Relaxed structures: NbWSe3S

Sheets with different numbers of (001) layers were taken from layered NbWSe3S, stacked as in the bulk. Indices refer to the conventional cell of the ordered crystal (Cm). Each sheet stands free in vacuum, and its atoms and in-plane lattice relaxed.

A sheet of NbWSe3S (Cm), 1 layer, relaxed in PBE+D3(BJ) (GPAW):
12
Lattice="6.6542 0 0 -3.3271 5.7798 0 0 0 16.4036" pbc="T T F"
Se 1.664 0.94 6.492
Se -0.002 3.879 6.498
Se 3.329 3.879 6.498
S 4.991 0.934 6.72
Nb -1.664 2.896 8.208
Nb 1.664 2.896 8.193
W 0 5.776 8.2
W 3.327 5.776 8.2
S 1.664 0.934 9.68
Se 4.991 0.94 9.908
Se 0.002 3.879 9.902
Se 3.325 3.879 9.902

A sheet of NbWSe3S (Cm), 2 layers, relaxed in PBE+D3(BJ) (GPAW):
24
Lattice="6.6386 0 0 -3.3193 5.7662 0 0 0 22.569" pbc="T T F"
Se 1.66 0.94 6.475
Se 0.001 3.874 6.479
Se 3.318 3.874 6.479
S 4.979 0.931 6.702
Nb -1.66 2.899 8.19
Nb 1.66 2.884 8.182
W -3.312 5.765 8.193
W -0.008 5.765 8.193
S 1.66 0.937 9.681
Se 4.979 0.946 9.875
Se 0.004 3.867 9.885
Se 3.315 3.867 9.885
Se 0.006 0.068 12.681
Se 3.313 0.068 12.681
Se -1.66 2.907 12.692
S 1.66 2.898 12.881
W 0.007 1.962 14.374
W 3.313 1.962 14.374
Nb -1.66 4.862 14.379
Nb 1.66 4.851 14.372
S -1.66 2.893 15.867
Se -0.004 0.071 16.089
Se 3.323 0.071 16.089
Se 1.66 2.908 16.088
